Relaxed structures: ScBiFe2O6

In ScBiFe2O6, the spins of the Fe atoms were started parallel, alternating in sign from one plane of Fe to the next, or absent. Indices refer to the conventional cell of the ordered crystal (R3). The atoms, the lattice and the sizes of the moments relaxed in each state.

ScBiFe2O6 (R3), no spin, relaxed in LDA (GPAW):
{"group": "R3", "cell": {"a": 5.211, "c": 12.677}, "sites": [["Bi", "3a", 0, 0, 0.9827], ["Fe", "3a", 0, 0, 0.2154], ["Fe", "3a", 0, 0, 0.7194], ["O", "9b", 0.0623, 0.7142, 0.7909], ["O", "9b", 0.1004, 0.3529, 0.2885], ["Sc", "3a", 0, 0, 0.4982]]}
